Relaxed structures: TiTaW2

One point defect at a time was put into TiTaW2: W vacancy (next to 4 Ta, 3 Ti and 1 W); Ti-on-W antisite (next to 4 Ta, 3 Ti and 1 W); W vacancy (next to 4 Ti and 4 W). The perfect cell has 36 atoms. Its lattice was held, and the atoms relaxed.

A neutral W vacancy (next to 4 Ta, 3 Ti and 1 W) in TiTaW2 (P-3m1), 36-atom cell, relaxed in r2SCAN:
{"group": "P31m", "cell": {"a": 7.847, "c": 11.093}, "sites": [["Ta", "1a", 0, 0, 0.2391], ["Ta", "2b", "1/3", "2/3", 0.2449], ["Ta", "3c", 0, 0.3322, 0.5836], ["Ta", "3c", 0, 0.6779, 0.9238], ["Ti", "1a", 0, 0, 0.5023], ["Ti", "2b", "1/3", "2/3", 0.5039], ["Ti", "3c", 0, 0.3295, 0.0814], ["Ti", "3c", 0, 0.668, 0.6643], ["W", "1a", 0, 0, 0.7607], ["W", "2b", "1/3", "2/3", 0.7554], ["W", "2b", "1/3", "2/3", 0.9947], ["W", "3c", 0, 0.3317, 0.3383], ["W", "3c", 0, 0.3379, 0.8267], ["W", "3c", 0, 0.6632, 0.1707], ["W", "3c", 0, 0.6673, 0.4121]]}

A neutral W vacancy (next to 4 Ta, 3 Ti and 1 W) in TiTaW2 (P-3m1), 36-atom cell, relaxed in PBEsol:
{"group": "P31m", "cell": {"a": 7.793, "c": 11.017}, "sites": [["Ta", "1a", 0, 0, 0.2389], ["Ta", "2b", "1/3", "2/3", 0.2455], ["Ta", "3c", 0, 0.3321, 0.5837], ["Ta", "3c", 0, 0.6778, 0.9232], ["Ti", "1a", 0, 0, 0.5024], ["Ti", "2b", "1/3", "2/3", 0.5033], ["Ti", "3c", 0, 0.3297, 0.0813], ["Ti", "3c", 0, 0.6682, 0.6646], ["W", "1a", 0, 0, 0.7605], ["W", "2b", "1/3", "2/3", 0.7549], ["W", "2b", "1/3", "2/3", 0.9956], ["W", "3c", 0, 0.3317, 0.3379], ["W", "3c", 0, 0.3379, 0.8274], ["W", "3c", 0, 0.6632, 0.1702], ["W", "3c", 0, 0.6676, 0.4127]]}

A neutral Ti-on-W antisite (next to 4 Ta, 3 Ti and 1 W) in TiTaW2 (P-3m1), 36-atom cell, relaxed in r2SCAN:
{"group": "P31m", "cell": {"a": 7.847, "c": 11.093}, "sites": [["Ta", "1a", 0, 0, 0.2472], ["Ta", "2b", "1/3", "2/3", 0.2458], ["Ta", "3c", 0, 0.3344, 0.5835], ["Ta", "3c", 0, 0.6614, 0.9207], ["Ti", "1a", 0, 0, 0.5061], ["Ti", "1a", 0, 0, 0.9942], ["Ti", "2b", "1/3", "2/3", 0.504], ["Ti", "3c", 0, 0.3375, 0.0844], ["Ti", "3c", 0, 0.6662, 0.6629], ["W", "1a", 0, 0, 0.7532], ["W", "2b", "1/3", "2/3", 0.7548], ["W", "2b", "1/3", "2/3", 0.9963], ["W", "3c", 0, 0.3293, 0.829], ["W", "3c", 0, 0.3337, 0.339], ["W", "3c", 0, 0.6665, 0.4115], ["W", "3c", 0, 0.6704, 0.1682]]}

A neutral Ti-on-W antisite (next to 4 Ta, 3 Ti and 1 W) in TiTaW2 (P-3m1), 36-atom cell, relaxed in PBEsol:
{"group": "P31m", "cell": {"a": 7.793, "c": 11.017}, "sites": [["Ta", "1a", 0, 0, 0.2472], ["Ta", "2b", "1/3", "2/3", 0.2464], ["Ta", "3c", 0, 0.3341, 0.5836], ["Ta", "3c", 0, 0.6623, 0.92], ["Ti", "1a", 0, 0, 0.5052], ["Ti", "1a", 0, 0, 0.9947], ["Ti", "2b", "1/3", "2/3", 0.5032], ["Ti", "3c", 0, 0.3372, 0.0844], ["Ti", "3c", 0, 0.6661, 0.6637], ["W", "1a", 0, 0, 0.753], ["W", "2b", "1/3", "2/3", 0.754], ["W", "2b", "1/3", "2/3", 0.9968], ["W", "3c", 0, 0.33, 0.8292], ["W", "3c", 0, 0.3335, 0.3385], ["W", "3c", 0, 0.6664, 0.4122], ["W", "3c", 0, 0.6697, 0.1681]]}

A neutral W vacancy (next to 4 Ti and 4 W) in TiTaW2 (P-3m1), 36-atom cell, relaxed in r2SCAN:
{"group": "P31m", "cell": {"a": 7.847, "c": 11.093}, "sites": [["Ta", "1a", 0, 0, 0.9216], ["Ta", "2b", "1/3", "2/3", 0.9202], ["Ta", "3c", 0, 0.3356, 0.2449], ["Ta", "3c", 0, 0.6549, 0.5858], ["Ti", "1a", 0, 0, 0.6654], ["Ti", "2b", "1/3", "2/3", 0.6609], ["Ti", "3c", 0, 0.3199, 0.4976], ["Ti", "3c", 0, 0.6676, 0.0838], ["W", "1a", 0, 0, 0.1815], ["W", "2b", "1/3", "2/3", 0.1697], ["W", "2b", "1/3", "2/3", 0.4098], ["W", "3c", 0, 0.3304, 0.7537], ["W", "3c", 0, 0.3321, 0.9972], ["W", "3c", 0, 0.665, 0.3409], ["W", "3c", 0, 0.6662, 0.8286]]}

A neutral W vacancy (next to 4 Ti and 4 W) in TiTaW2 (P-3m1), 36-atom cell, relaxed in PBEsol:
{"group": "P31m", "cell": {"a": 7.793, "c": 11.017}, "sites": [["Ta", "1a", 0, 0, 0.9214], ["Ta", "2b", "1/3", "2/3", 0.9195], ["Ta", "3c", 0, 0.3349, 0.2458], ["Ta", "3c", 0, 0.656, 0.5852], ["Ti", "1a", 0, 0, 0.6651], ["Ti", "2b", "1/3", "2/3", 0.6613], ["Ti", "3c", 0, 0.3206, 0.498], ["Ti", "3c", 0, 0.6673, 0.0839], ["W", "1a", 0, 0, 0.1802], ["W", "2b", "1/3", "2/3", 0.1695], ["W", "2b", "1/3", "2/3", 0.4109], ["W", "3c", 0, 0.3304, 0.7531], ["W", "3c", 0, 0.332, 0.9978], ["W", "3c", 0, 0.6645, 0.3401], ["W", "3c", 0, 0.6661, 0.8289]]}
